VMo4Ir5 (P4/mmm)

The starting structure is a calculated one from the Alexandria database (agm006119724).

We optimised the atoms and lattice with plane-wave r2SCAN in our DFT code, keeping the symmetry. We then ran the hybrid HSE06 (our DFT code) on the result. For comparison we relaxed it with PBEsol (our DFT code) and the machine-learned potential PET-OMAD-S.

Computing times, on virtual CPUs of a shared Intel Xeon server
Method | k-points | One run
r2SCAN (our DFT code) | 12×12×2 | 2.6 min on 1 CPU
r2SCAN (VASP) | 12×12×2 | not given
PBEsol (our DFT code) | 12×12×2 | 71 s on 1 CPU
r2SCAN+SOC (our DFT code) | 12×12×2 | 3.1 min on 2 CPUs
HSE06 (our DFT code) | 11×11×2 | 66 s on 8 CPUs
HISS (our DFT code) | 11×11×2 | 69 s on 8 CPUs
PET-OMAD-S | n/a | under 1 s on 1 CPU
One run is the wall time to compute the 10-atom cell from scratch, at fixed geometry with those k-points, plus any analysis of its bands, orbitals and charges, which differs between methods.

HSE06 tends to make a metal's bands too wide and its moments too large, so a GGA is often nearer to measurement. The density of states is a broadened average over interpolated bands, and can be 20% or more from the value at the Fermi level itself.

Property | r2SCAN | HSE06 | PBEsol | PET-OMAD-S
Formation energy (eV/atom) | −0.359 | n/a | −0.344 | −0.329
Volume per atom (Å³) | 14.53 | n/a | 14.33 | 14.31
Bulk modulus (GPa) | n/a | n/a | 331 | 302
Density of states at E_F (states/eV per atom) | 0.65 | 0.48 | 0.70 | n/a
Shear modulus (GPa) | n/a | n/a | 180 | 158
Debye temperature from elasticity (K) | n/a | n/a | 455 | 427
Highest phonon at Γ (cm⁻¹) | n/a | n/a | 285 | 283

It has no band gap in r2SCAN, and the states at the Fermi level are mainly Mo d and Ir d. It has none in HSE06 or HISS either.

At 0 K, PBEsol finds no imaginary vibration at the zone centre.

The crystal is tetragonal (P4/mmm). Its primitive cell in fractional coordinates:
a, b, c = 2.747, 2.747, 19.264 Å; α, β, γ = 90°, 90°, 90°
V 0 0 0
Mo 0 0 0.196
Mo 0 0 0.804
Mo 0 0 0.3987
Mo 0 0 0.6013
Ir 0.5 0.5 0.5
Ir 0.5 0.5 0.0954
Ir 0.5 0.5 0.9046
Ir 0.5 0.5 0.2975
Ir 0.5 0.5 0.7025